Relaxed structures: Pt4S3Se4Te

In Pt4S3Se4Te, one S atom in 6 (site 2 of 3) was replaced by N or As. All runs used one cell of 24 atoms, in which the atoms and the lattice relaxed.

Pt4S3Se4Te (P1), relaxed in r2SCAN+D3(BJ):
24
Lattice="-1.8114 -3.6954 6.1314 1.8055 -3.6927 -6.1315 9.2395 1.854 6.0353" pbc="T T T"
Se 2.015 -1.846 -2.717
Se 7.431 -1.845 -1.157
S 4.656 -3.69 -0.875
Se 1.095 -3.693 0.3
Pt 5.477 -1.845 0.445
Se 6.364 -3.693 1.874
Pt 10.319 -1.838 1.914
Se 6.367 0.001 1.874
Te 3.428 -5.538 2.125
Te 3.431 -1.844 2.125
Se 0.206 -1.847 3.415
Pt 4.564 -3.692 3.611
S 8.572 -1.838 3.6
Pt 4.567 0.002 3.611
Pt 9.379 -3.685 4.964
Se 5.622 -1.846 4.975
Pt 9.382 0.009 4.964
S 2.847 -3.692 5.257
Se -0.713 -3.695 6.431
Pt 3.668 -1.846 6.577
S 7.667 -3.684 6.703
S 7.67 0.01 6.703
Pt 8.511 -1.839 8.045
S 6.763 -1.839 9.731

Pt4S3Se4Te (P1), relaxed in rVV10:
24
Lattice="-1.8535 -3.7836 6.2791 1.8525 -3.7816 -6.2782 9.0849 1.8918 6.0676" pbc="T T T"
Se 2.073 -1.891 -2.779
S 4.578 -3.782 -0.957
Se 1.13 -3.783 0.313
Pt 5.406 -1.891 0.391
Se 6.309 -3.783 1.854
Pt 10.206 -1.89 1.854
Se 6.309 0 1.854
Te 3.325 -5.674 2.118
Te 3.325 -1.891 2.118
Se 0.22 -1.892 3.5
Pt 4.473 -3.783 3.637
S 8.426 -1.89 3.584
Pt 4.473 0 3.637
Se 5.545 -5.674 5.03
Pt 9.249 -3.782 4.978
Se 5.546 -1.892 5.03
Pt 9.249 0.001 4.977
S 2.725 -3.783 5.322
Se -0.723 -3.783 6.592
Pt 3.553 -1.892 6.67
S 7.5 -3.781 6.758
S 7.5 0.001 6.758
Pt 8.353 -1.891 8.133
S 6.574 -1.891 9.863

Pt4S3Se4Te (P1), relaxed in HSE06+D3(BJ) (doubtful: it relaxed to a cell whose proportions differ from the given one's by over 8%):
24
Lattice="-1.8058 -3.6853 6.1033 1.8072 -3.6848 -6.1026 8.334 1.8406 5.7434" pbc="T T T"
Se 2.018 -1.843 -2.695
Se 6.918 -1.843 -1.298
S 4.194 -3.686 -1.006
Se 1.099 -3.684 0.294
Pt 4.993 -1.844 0.296
Se 5.857 -3.687 1.715
Pt 9.451 -1.844 1.654
Se 5.857 -0.002 1.715
Te 3 -5.529 1.988
Te 3 -1.844 1.987
S 7.725 -1.844 3.329
Se 0.212 -1.843 3.408
Pt 4.088 -3.686 3.46
Pt 4.088 -0.001 3.459
Pt 8.503 -3.686 4.684
Pt 8.503 -0.001 4.684
Se 5.112 -1.844 4.805
S 2.387 -3.686 5.097
Se -0.707 -3.684 6.397
S 6.823 -3.687 6.428
Pt 3.186 -1.844 6.399
S 6.822 -0.002 6.427
Pt 7.644 -1.844 7.757
S 5.918 -1.844 9.432

N substituting for S (site 2 of 3) in Pt4S3Se4Te (P1), 1 in 6, relaxed in r2SCAN+D3(BJ):
24
Lattice="-1.8056 -3.6722 6.0839 1.8059 -3.6714 -6.0834 9.0097 1.8354 5.9267" pbc="T T T"
Se 1.948 -1.848 -2.692
S 4.592 -3.685 -0.893
Se 1.036 -3.672 0.281
Se 0.943 0 0.28
Pt 5.413 -1.835 0.413
Se 6.327 -3.653 1.853
Pt 9.969 -1.836 1.904
Se 6.328 -0.019 1.852
Te 3.367 -5.511 2.052
Te 3.354 -1.833 2.067
Se 0.139 -1.823 3.393
Pt 4.504 -3.672 3.551
N 8.568 -1.837 3.595
Pt 4.504 0 3.552
Pt 9.077 -3.607 4.816
Pt 9.078 -0.066 4.816
Se 5.549 -5.508 4.911
Se 5.592 -1.836 4.89
S 2.785 -3.659 5.189
Pt 3.644 -1.837 6.504
S 7.367 -3.657 6.58
S 7.368 -0.016 6.579
Pt 8.218 -1.837 7.915
S 6.469 -1.837 9.568

N substituting for S (site 2 of 3) in Pt4S3Se4Te (P1), 1 in 6, relaxed in rVV10:
24
Lattice="-1.8483 -3.7586 6.2228 1.8502 -3.7585 -6.2222 8.9748 1.8767 5.9872" pbc="T T T"
Se 2.03 -1.89 -2.738
S 4.547 -3.773 -0.966
Se 1.089 -3.758 0.301
Se 0.997 0.001 0.3
Pt 5.374 -1.879 0.367
Se 6.306 -3.741 1.841
Se 6.308 -0.019 1.84
Pt 10 -1.882 1.894
Te 3.294 -5.645 2.05
Te 3.282 -1.876 2.064
Se 0.177 -1.868 3.485
Pt 4.443 -3.76 3.58
N 8.578 -1.883 3.619
Pt 4.444 -0.001 3.581
Pt 9.087 -3.692 4.865
Se 5.556 -1.88 4.947
Pt 9.087 -0.071 4.865
Se 5.511 -5.639 4.97
S 2.696 -3.748 5.254
Pt 3.56 -1.882 6.595
S 7.338 -3.745 6.675
S 7.339 -0.02 6.674
Pt 8.205 -1.882 8.039
S 6.42 -1.882 9.727

N substituting for S (site 2 of 3) in Pt4S3Se4Te (P1), 1 in 6, relaxed in HSE06+D3(BJ):
24
Lattice="-1.8025 -3.6564 6.0507 1.8014 -3.6573 -6.0515 8.2345 1.8305 5.6706" pbc="T T T"
Se 1.985 -1.841 -2.659
S 4.151 -3.668 -1.013
Se 1.066 -3.658 0.283
Pt 4.954 -1.826 0.273
Se 0.977 0 0.283
Se 5.848 -3.635 1.707
Pt 9.268 -1.827 1.693
Se 5.853 -0.021 1.708
Te 2.962 -5.493 1.92
Te 2.951 -1.817 1.933
Pt 4.044 -3.655 3.405
Se 0.181 -1.817 3.393
N 7.853 -1.826 3.356
Pt 4.051 0.001 3.41
Pt 8.364 -3.589 4.579
Pt 8.366 -0.063 4.579
Se 5.114 -1.829 4.727
Se 5.068 -5.482 4.75
S 2.345 -3.643 5.036
Pt 3.188 -1.829 6.331
S 6.687 -0.012 6.35
S 6.685 -3.641 6.351
Pt 7.519 -1.826 7.672
S 5.793 -1.825 9.313

As substituting for S (site 2 of 3) in Pt4S3Se4Te (P1), 1 in 6, relaxed in r2SCAN+D3(BJ):
24
Lattice="-1.824 -3.7219 6.1624 1.8252 -3.7209 -6.1615 8.9042 1.8589 5.9431" pbc="T T T"
Se 1.959 -1.879 -2.739
Se 7.269 -1.87 -1.23
S 4.528 -3.725 -0.934
Se 1.038 -3.721 0.271
Pt 5.326 -1.862 0.383
Se 6.205 -3.704 1.827
Pt 9.987 -1.861 1.776
Se 6.201 -0.017 1.823
Te 3.296 -5.577 2.076
Te 3.283 -1.869 2.076
Se 0.13 -1.842 3.421
As 8.145 -1.862 3.487
Pt 4.42 -3.722 3.573
Pt 4.401 -0.002 3.561
Pt 9.038 -3.746 4.883
Se 5.459 -1.853 4.911
Pt 9.039 0.022 4.883
S 2.711 -3.72 5.223
Se -0.563 -3.721 6.517
Pt 3.517 -1.861 6.548
S 7.354 -3.742 6.61
S 7.354 0.016 6.609
Pt 8.144 -1.863 7.961
S 6.432 -1.864 9.696

As substituting for S (site 2 of 3) in Pt4S3Se4Te (P1), 1 in 6, relaxed in rVV10:
24
Lattice="-1.8652 -3.8043 6.2986 1.8677 -3.8039 -6.2976 8.9776 1.8985 6.0357" pbc="T T T"
Se 2.031 -1.92 -2.796
Se 7.343 -1.911 -1.279
S 4.544 -3.807 -0.979
Se 1.085 -3.804 0.282
Pt 5.353 -1.904 0.366
Se 6.25 -3.788 1.847
Pt 10.116 -1.904 1.78
Se 6.248 -0.016 1.839
Te 3.285 -5.705 2.1
Te 3.272 -1.909 2.099
Se 0.159 -1.883 3.499
As 8.229 -1.906 3.523
Pt 4.423 -3.805 3.632
Pt 4.408 -0.002 3.62
Pt 9.146 -3.831 4.956
Se 5.487 -1.895 5.001
Pt 9.147 0.02 4.956
S 2.682 -3.806 5.315
Se -0.544 -3.803 6.664
S 7.424 -3.831 6.719
Pt 3.5 -1.903 6.667
S 7.422 0.018 6.717
Pt 8.225 -1.907 8.103
S 6.479 -1.908 9.88

As substituting for S (site 2 of 3) in Pt4S3Se4Te (P1), 1 in 6, relaxed in HSE06+D3(BJ):
24
Lattice="-1.8208 -3.6986 6.1204 1.8189 -3.6995 -6.1215 8.2646 1.8529 5.7212" pbc="T T T"
Se 1.981 -1.866 -2.713
Se 6.879 -1.856 -1.32
S 4.169 -3.696 -1.024
Se 1.053 -3.701 0.268
Pt 4.957 -1.849 0.277
Pt 9.401 -1.845 1.589
Se 5.82 -3.681 1.711
Se 5.818 -0.016 1.71
Te 2.975 -5.544 1.972
Te 2.965 -1.85 1.974
As 7.565 -1.843 3.274
Se 0.156 -1.834 3.406
Pt 4.057 -3.697 3.458
Pt 4.041 0 3.451
Pt 8.438 -3.721 4.671
Pt 8.442 0.028 4.673
Se 5.066 -1.843 4.787
S 2.359 -3.697 5.091
S 6.773 -3.711 6.398
Pt 3.148 -1.847 6.399
S 6.773 0.021 6.396
Se -0.565 -3.699 6.454
Pt 7.553 -1.847 7.734
S 5.859 -1.847 9.448
